Computed properties of CaFe2Se4 (I41/amd)

CaFe2Se4 was built from CaMn2Se4 (Fd-3m; itself made from ZnMn2Se4 by substitution) by replacing Mn by Fe.

Structure relaxed by PBE in our DFT code. Also run on that structure: AM05 (VASP).

Computing times, on virtual CPUs of a shared Intel Xeon (Granite Rapids) server
Method | k-points | One run
PBE (our DFT code) | 5×5×5 | 3.1 min on 4 CPUs
AM05 (VASP) | 5×5×5 | not given
One run is the wall time to compute the 14-atom cell from scratch, at fixed geometry with those k-points, plus any analysis of its bands, orbitals and charges, which differs between methods.

A machine-learned potential finds that this structure, once disturbed, distorts and gains at least 38 meV per atom. The density of states is a broadened average over interpolated bands, and can be 20% or more from the value at the Fermi level itself. Bulk CaFe2Se4 was computed with one antiparallel order, which can lower its symmetry. At its relaxed geometry under PBE, the parallel order ends about 45 meV per magnetic atom higher, and no other order was tried.

Property | Method and value
Formation energy (eV/atom) | PBE gives −0.478
Volume per atom (Å³) | PBE gives 22.03
Density of states within 0.4 eV of E_F (states/eV per atom) | PBE gives 0.82, AM05 gives 1.03

It has no band gap in PBE, and the states at the Fermi level are mainly Fe d.

The machine-learned potential MACE-MPA-0 relaxes the crystal into a higher symmetry, or very nearly so.

The crystal is tetragonal (I41/amd). Its primitive cell in extended XYZ format, in Å:
14
Lattice="-0.0002 5.1376 5.8435 5.1376 -0.0002 5.8435 5.1374 5.1374 0" pbc="T T T"
Ca 7.706 7.706 8.765
Ca 5.137 5.137 5.843
Fe 1.284 3.853 4.383
Fe 3.853 1.284 4.383
Fe 3.853 3.853 1.461
Fe 1.284 1.284 1.461
Se 9.117 6.295 6.871
Se 6.295 9.117 6.871
Se 6.295 6.295 10.66
Se 9.117 9.117 10.66
Se 3.726 6.548 7.738
Se 6.548 3.726 7.738
Se 6.548 6.548 3.949
Se 3.726 3.726 3.949